Relaxed structures: Mn2AgSnSe4

One point defect at a time was put into Mn2AgSnSe4: Mn vacancy; Sn vacancy. The perfect cell has 32 atoms. Its lattice was held, and the atoms relaxed.

A neutral Mn vacancy in Mn2AgSnSe4 (I-42m), 32-atom cell, spin-polarized, relaxed in PBEsol:
{"group": "I-4", "cell": {"a": 8.286, "c": 23.72}, "sites": [["Ag", "8g", 0.2301, 0.7448, 0.3797], ["Mn", "2a", 0, 0, 0], ["Mn", "2c", 0, 0.5, 0.25], ["Mn", "2d", 0, 0.5, 0.75], ["Mn", "4e", 0, 0, 0.2517], ["Mn", "4f", 0, 0.5, 0.0058], ["Se", "8g", 0.0041, 0.2499, 0.691], ["Se", "8g", 0.0069, 0.7453, 0.9432], ["Se", "8g", 0.007, 0.2478, 0.1932], ["Se", "8g", 0.0083, 0.235, 0.4487], ["Sn", "8g", 0.2449, 0.2537, 0.3777]]}

A neutral Sn vacancy in Mn2AgSnSe4 (I-42m), 32-atom cell, spin-polarized, relaxed in PBEsol:
{"group": "I-4m2", "cell": {"a": 8.286, "c": 23.72}, "sites": [["Ag", "4e", 0, 0, 0.2404], ["Ag", "4f", 0, 0.5, 0.5686], ["Mn", "16j", 0.2391, 0.2572, 0.6212], ["Se", "8i", 0, 0.2023, 0.9313], ["Se", "8i", 0, 0.2414, 0.6871], ["Se", "8i", 0, 0.2517, 0.4357], ["Se", "8i", 0, 0.2581, 0.1782], ["Sn", "2b", 0, 0, 0.5], ["Sn", "2c", 0, 0.5, 0.25], ["Sn", "2d", 0, 0.5, 0.75]]}
